Relaxed structures: BaCaAu10

One point defect at a time was put into BaCaAu10: Ca-on-Au antisite (site 4 of 5); Au interstitial; O interstitial. The perfect cell has 24 atoms. Its lattice was held, and the atoms relaxed.

A neutral Ca-on-Au antisite (site 4 of 5) in BaCaAu10 (Pmmm), 24-atom cell, relaxed in r2SCAN:
{"group": "Fmm2", "cell": {"a": 9.241, "b": 11.328, "c": 19.648}, "sites": [["Au", "4a", 0, 0, 0.1573], ["Au", "4a", 0, 0, 0.3403], ["Au", "4a", 0, 0, 0.672], ["Au", "8b", 0.25, 0.25, 0.4994], ["Au", "8c", 0, 0.2221, 0.9204], ["Au", "8c", 0, 0.2444, 0.5776], ["Au", "8d", 0.2425, 0, 0.2492], ["Au", "16e", 0.2389, 0.1253, 0.3775], ["Au", "16e", 0.2474, 0.1237, 0.6218], ["Ba", "8c", 0, 0.2382, 0.2462], ["Ca", "4a", 0, 0, 0.0111], ["Ca", "4a", 0, 0, 0.5007], ["Ca", "4a", 0, 0, 0.8361]]}

A neutral Ca-on-Au antisite (site 4 of 5) in BaCaAu10 (Pmmm), 24-atom cell, relaxed in PBEsol:
{"group": "Fmm2", "cell": {"a": 9.171, "b": 11.175, "c": 19.439}, "sites": [["Au", "4a", 0, 0, 0.1574], ["Au", "4a", 0, 0, 0.339], ["Au", "4a", 0, 0, 0.6706], ["Au", "8b", 0.25, 0.25, 0.4997], ["Au", "8c", 0, 0.2267, 0.9204], ["Au", "8c", 0, 0.2481, 0.5785], ["Au", "8d", 0.2421, 0, 0.2491], ["Au", "16e", 0.24, 0.1253, 0.3772], ["Au", "16e", 0.2467, 0.1241, 0.6226], ["Ba", "8c", 0, 0.2389, 0.2464], ["Ca", "4a", 0, 0, 0.0098], ["Ca", "4a", 0, 0, 0.5007], ["Ca", "4a", 0, 0, 0.8353]]}

A neutral Au interstitial in BaCaAu10 (Pmmm), 24-atom cell, relaxed in r2SCAN:
{"group": "Fmm2", "cell": {"a": 11.328, "b": 19.648, "c": 9.241}, "sites": [["Au", "4a", 0, 0, 0.75], ["Au", "8c", 0, 0.1596, 0.5012], ["Au", "8c", 0, 0.1596, 0.9988], ["Au", "8c", 0, 0.2497, 0.25], ["Au", "8d", 0.2416, 0, 0.2499], ["Au", "16e", 0.1241, 0.1247, 0.2499], ["Au", "16e", 0.1284, 0.1273, 0.75], ["Au", "16e", 0.25, 0.0789, 0.4999], ["Ba", "8b", 0.25, 0.25, 0.4999], ["Ca", "4a", 0, 0, 0.0569], ["Ca", "4a", 0, 0, 0.4431]]}

A neutral Au interstitial in BaCaAu10 (Pmmm), 24-atom cell, relaxed in PBEsol:
{"group": "Fmm2", "cell": {"a": 11.175, "b": 19.439, "c": 9.171}, "sites": [["Au", "4a", 0, 0, 0.7499], ["Au", "8c", 0, 0.1608, 0.5008], ["Au", "8c", 0, 0.1608, 0.9991], ["Au", "8c", 0, 0.2496, 0.25], ["Au", "8d", 0.2441, 0, 0.25], ["Au", "16e", 0.1243, 0.1247, 0.25], ["Au", "16e", 0.1276, 0.127, 0.75], ["Au", "16e", 0.25, 0.0796, 0.5], ["Ba", "8b", 0.25, 0.25, 0.4999], ["Ca", "4a", 0, 0, 0.0573], ["Ca", "4a", 0, 0, 0.4425]]}

A neutral O interstitial in BaCaAu10 (Pmmm), 24-atom cell, relaxed in r2SCAN:
{"group": "Fmmm", "cell": {"a": 9.241, "b": 11.328, "c": 19.648}, "sites": [["Au", "8h", 0, 0.2371, 0.5], ["Au", "8i", 0, 0, 0.2497], ["Au", "16j", 0.25, 0.25, 0.0787], ["Au", "16m", 0, 0.1246, 0.3745], ["Au", "16m", 0, 0.1282, 0.1264], ["Au", "16n", 0.2495, 0, 0.1602], ["Ba", "8f", 0.25, 0.25, 0.25], ["Ca", "8g", 0.2259, 0, 0], ["O", "4a", 0, 0, 0]]}

A neutral O interstitial in BaCaAu10 (Pmmm), 24-atom cell, relaxed in PBEsol:
{"group": "Fmmm", "cell": {"a": 9.171, "b": 11.175, "c": 19.439}, "sites": [["Au", "8h", 0, 0.2409, 0.5], ["Au", "8i", 0, 0, 0.2497], ["Au", "16j", 0.25, 0.25, 0.0795], ["Au", "16m", 0, 0.1246, 0.3749], ["Au", "16m", 0, 0.127, 0.1256], ["Au", "16n", 0.2499, 0, 0.1615], ["Ba", "8f", 0.25, 0.25, 0.25], ["Ca", "8g", 0.2282, 0, 0], ["O", "4a", 0, 0, 0]]}
